Computed properties of AsSeCl (P21/m)

The starting structure is a calculated one from the Alexandria database (agm003284519).

Method
Our DFT code relaxed the cell in r2SCAN+D3(BJ), with our DFT code's soft PAW datasets, plane waves to 500 eV, Gaussian smearing of 0.02 eV. A copy was also relaxed with the hybrid HSE06+D3(BJ) (our DFT code) and rVV10 (our DFT code).

Computing times, on virtual CPUs of a shared Intel Xeon server
Method | k-points | One run
r2SCAN+D3(BJ) (our DFT code) | 4×7×4 | 62 s on 1 CPU
r2SCAN+D3(BJ) (VASP) | 4×7×4 | not given
rVV10 (our DFT code) | 4×7×4 | 44 s on 1 CPU
r2SCAN (VASP) | 4×7×4 | not given
TASK (GPAW) | 4×7×4 | not given
CAM-B3LYP (our DFT code) | 2×4×3 | 54 s on 1 CPU
HSE06+D3(BJ) (our DFT code) | 3×5×3 | 82 s on 1 CPU
RPA@r2SCAN (VASP) | n/a | not given
One run is the wall time to compute the 6-atom cell from scratch, at fixed geometry with those k-points, plus any analysis of its bands, orbitals and charges, which differs between methods. Semilocal runs correct the energies, forces and stresses of HSE06+D3(BJ) (our DFT code) for a coarse k-mesh, and a single run's time leaves them out. The RPA's time for a cell covers about twenty starts of its program, on the primitive cell and several k-meshes, which count as one run.

HSE06+D3(BJ) (our DFT code): In tests on layered crystals, this functional made a layer's own lattice about 1% too small, and put the layers about 3% too close. The HSE06+D3(BJ) k-mesh is coarse, which can put its gap about 0.05 eV off.

Structure
{"space_group": "P21/m (No. 11)", "abc_angstrom": [6.161, 3.724, 6.437], "angles": [90, 90.52, 90], "sites": [["Cl", "2e", 0.2273, 0.75, 0.3944], ["As", "2e", 0.4934, 0.25, 0.232], ["Se", "2e", 0.2596, 0.25, 0.9161]]}

Properties
Band gap (eV): r2SCAN+D3(BJ) gives 1.11, HSE06+D3(BJ) gives 1.41, rVV10 gives 0.95
Formation energy (eV/atom): r2SCAN+D3(BJ) gives −0.423, HSE06+D3(BJ) gives −0.375, rVV10 gives −0.464
Volume per atom (Å³): r2SCAN+D3(BJ) gives 24.62, HSE06+D3(BJ) gives 23.58, rVV10 gives 25.18
Bulk modulus (GPa): HSE06+D3(BJ) gives 26, rVV10 gives 28

In r2SCAN+D3(BJ) the gap is nearly direct; the valence edge is mainly Se p; the conduction edge is mainly As p and Cl p. CAM-B3LYP typically makes a semiconductor's gap 2.5 eV too wide. The hybrid CAM-B3LYP in our DFT code disagrees on the band gap, giving 3.89 eV. The cohesive energies that follow leave out zero-point motion and spin-orbit coupling. Auxiliary-field quantum Monte Carlo (AFQMC, in our DFT code with VASP) gives a cohesive energy of 2.71 ± 0.08 eV/atom at the r2SCAN+D3(BJ) geometry, while PBEsol gives 3.07, r2SCAN gives 2.63, Hartree-Fock gives 0.62 and the RPA on Hartree-Fock's orbitals gives 2.16.

Stability
At 0 K, r2SCAN+D3(BJ) finds no imaginary vibration at the zone centre, though HSE06+D3(BJ) finds a vibration that is very soft or unstable. The RPA's numerical error is about 5 meV per atom in a crystal with a clear gap and 15 in one without, or at times three times that, so it doesn't resolve smaller differences. In RPA@r2SCAN (VASP), at the r2SCAN+D3(BJ) geometry, this crystal's formation energy from the elements is −0.369 eV/atom.